Computed properties of K2InBiI6 (R3)

The starting structure is a calculated one from the Alexandria database (agm004963471).

The geometry is from PBEsol (GPAW, 550 eV cutoff) under symmetry constraints. Values from the hybrid HSE06 (our DFT code) and the machine-learned potential PET-MAD-S 1.6 follow a separate relaxation.

Computing times, on virtual CPUs of a shared AMD EPYC server
Method | k-points | One run
PBEsol (GPAW) | 4×4×4 | not given
r2SCAN (our DFT code) | 4×4×4 | 51 s on 1 CPU
mBEEF (VASP) | 4×4×4 | not given
LC-ωPBE (VASP) | 2×2×2 | not given
HSE06 (our DFT code) | 2×2×2 | 83 s on 1 CPU
PET-MAD-S 1.6 | n/a | under 1 s on 1 CPU
One run is the wall time to compute the 10-atom cell from scratch, at fixed geometry with those k-points, plus any analysis of its bands, orbitals and charges, which differs between methods. Semilocal runs correct the energies, forces and stresses of HSE06 (our DFT code) for a coarse k-mesh, and a single run's time leaves them out.

Spin-orbit coupling is left out of the properties listed below, though the crystal holds Bi and I. The formation energy's elemental references include the I2 molecule. The HSE06 k-mesh is coarse, which can put its gap about 0.05 eV off.

Property | PBEsol | HSE06 | PET-MAD-S 1.6
Band gap (eV) | 0.88 | 1.86 | n/a
Formation energy (eV/atom) | −1.042 | −1.038 | −1.144
Volume per atom (Å³) | 45.17 | 48.19 | 46.77
Bulk modulus (GPa) | n/a | n/a | 13
Harmonic-mean electron mass (m_e) | 0.273 | 0.372 | n/a

In PBEsol the gap is direct; the valence edge is mainly I p and In s. LC-ωPBE typically makes a semiconductor's gap 4.5 eV too wide. The hybrid LC-ωPBE in the program VASP disagrees on the band gap, giving 6.93 eV.

At 0 K, PBEsol in our DFT code finds no imaginary vibration at the zone centre.

The crystal is trigonal (R3). Its primitive cell in POSCAR format:
K2InBiI6
1.0
4.2388 2.4473 7.2571
-4.2388 2.4473 7.2571
0 -4.8945 7.2571
K In I Bi
2 1 6 1
Direct
0.003 0.003 0.003
0.5103 0.5103 0.5103
0.7991 0.7991 0.7991
0.9599 0.1604 0.5523
0.1604 0.5523 0.9599
0.5523 0.9599 0.1604
0.4357 0.0782 0.652
0.0782 0.652 0.4357
0.652 0.4357 0.0782
0.303 0.303 0.303